Pd2Ni6Ge7Si (Pm)

The starting structure is that of NiGe (Pnma), with 1/8 of the Ge replaced by Si and 1/4 of the Ni replaced by Pd in one ordered arrangement.

How was it computed?
The geometry is from r2SCAN (VASP, 500 eV cutoff) under symmetry constraints. Values from PBEsol (GPAW) and the machine-learned potential SevenNet-0 follow a separate relaxation.

Computing times, on virtual CPUs of a shared AMD EPYC server
Method | k-points | One run
r2SCAN (VASP) | 6×9×3 | not given
PBEsol (GPAW) | 6×9×3 | 13 min on 8 CPUs
rSCAN (VASP) | 6×9×3 | not given
SevenNet-0 | n/a | under 1 s on 1 CPU
One run is the wall time to compute the 16-atom cell from scratch, at fixed geometry with those k-points, plus any analysis of its bands, orbitals and charges, which differs between methods.

The properties listed below are for a state with no moment on Ni. The density of states is a broadened average over interpolated bands, and can be 20% or more from the value at the Fermi level itself. The k-mesh alone can make changes of about 3% in the density of states, so its trend here is hardly resolved.

Where are the atoms?
The crystal is monoclinic (Pm). Its primitive cell in POSCAR format:
Pd2Ni6Ge7Si
1.0
5.4377 0 0.0006
0 3.4489 0
-0.0568 0 11.8036
Si Ni Ge Pd
1 6 7 2
Direct
0.3013 0.5 0.9705
0.5047 0 0.3417
0.491 0.5 0.1537
0.0085 0 0.3975
0.9972 0.5 0.0969
0.0115 0 0.9146
0.9967 0.5 0.5894
0.6942 0 0.0505
0.3039 0.5 0.4488
0.19 0 0.2063
0.8075 0.5 0.2896
0.7009 0 0.5301
0.1667 0 0.707
0.8326 0.5 0.7969
0.4942 0 0.8543
0.499 0.5 0.652

What is known of its stability?
At 0 K, SevenNet-0 finds no imaginary vibration in a supercell of 64 atoms.

What does the calculation predict?
Formation energy (eV/atom): r2SCAN gives −0.320, PBEsol gives −0.421, SevenNet-0 gives −0.364
Volume per atom (Å³): r2SCAN gives 13.84, PBEsol gives 13.66, SevenNet-0 gives 14.18
Bulk modulus (GPa): SevenNet-0 gives 136
Density of states within 0.4 eV of E_F (states/eV per atom): r2SCAN gives 0.29, PBEsol gives 0.30

It has no band gap in r2SCAN. r2SCAN in the program GPAW has no result, as it didn't converge within the allowed steps.